Monoclinic Lu4N3Cl3 from first principles

This crystal was built from Lu4N3F3 (Pm; itself made from La2O3 by substitution) by replacing F by Cl.

Structure relaxed by PBEsol in the program VASP. Also run on that structure: the hybrid HSE06@PBE (GPAW). Relaxed separately: the machine-learned potential SevenNet-0.

Computing times, on virtual CPUs of a shared server
Method | k-points | One run
PBEsol (VASP) | 5×8×4 | not given
HSE06@PBE (GPAW) | 3×4×2 | 6.5 min on 8 CPUs
SevenNet-0 | n/a | under 1 s on 1 CPU
One run is the wall time to compute the 10-atom cell from scratch, at fixed geometry with those k-points, plus any analysis of its bands, orbitals and charges, which differs between methods.

An atom moved by 1.4 Å as the cell relaxed, so its bonds may not be those that it was built with. The cell's proportions changed by 93% as it relaxed. The HSE06@PBE k-mesh misses a band edge, which was reached by a step of 0.08 eV along the PBEsol bands.

Monoclinic, Pm (No. 6), with a = 6.665 Å, b = 3.778 Å, c = 8.929 Å, β = 110.9°
N 1a (0.273, 0, 0.632), 1b (0.273, 1/2, 0.381), 1b (0.328, 1/2, 0.914)
Cl 1b (0.829, 1/2, 0.687), 1a (0.671, 0, 0.277), 1a (0.050, 0, 0.075)
Lu 1b (0.372, 1/2, 0.167), 1a (0.160, 0, 0.821), 1a (0.115, 0, 0.385), 1b (0.428, 1/2, 0.662)

At 0 K, SevenNet-0 finds no imaginary vibration in a supercell of 80 atoms.

Property | Method and value
Band gap (eV) | PBEsol gives 1.24, HSE06@PBE gives 2.55
Formation energy (eV/atom) | PBEsol gives −1.907, SevenNet-0 gives −1.917
Volume per atom (Å³) | PBEsol gives 21.01, SevenNet-0 gives 21.77
Bulk modulus (GPa) | SevenNet-0 gives 53
Harmonic-mean electron mass (m_e) | PBEsol gives 0.921

In PBEsol the gap is indirect; the valence edge is mainly N p; the conduction edge is mainly Lu d. In GPAW, PBEsol gives a band gap of 1.14 eV.